Relaxed structures: MgSe

The crystal structure of MgSe was changed from rocksalt to zinc blende, wurtzite or NiAs type. The composition was held, and the atoms and the lattice relaxed within each structure's symmetry.

MgSe (Fm-3m), relaxed in SCAN (VASP):
{"group": "Fm-3m", "cell": {"a": 5.456}, "sites": [["Mg", "4a", 0, 0, 0], ["Se", "4b", 0, 0, 0.5]]}

MgSe (P63mc), relaxed in SCAN (VASP):
{"group": "P6_3mc", "cell": {"a": 4.208, "c": 6.794}, "sites": [["Mg", "2b", "1/3", "2/3", 0.9981], ["Se", "2b", "1/3", "2/3", 0.3769]]}

MgSe (P63/mmc), relaxed in PBE (GPAW):
{"group": "P6_3/mmc", "cell": {"a": 3.872, "c": 6.447}, "sites": [["Mg", "2a", 0, 0, 0], ["Se", "2c", "1/3", "2/3", 0.25]]}

MgSe (P63/mmc), relaxed in SCAN (VASP):
{"group": "P6_3/mmc", "cell": {"a": 3.837, "c": 6.387}, "sites": [["Mg", "2a", 0, 0, 0], ["Se", "2c", "1/3", "2/3", 0.25]]}
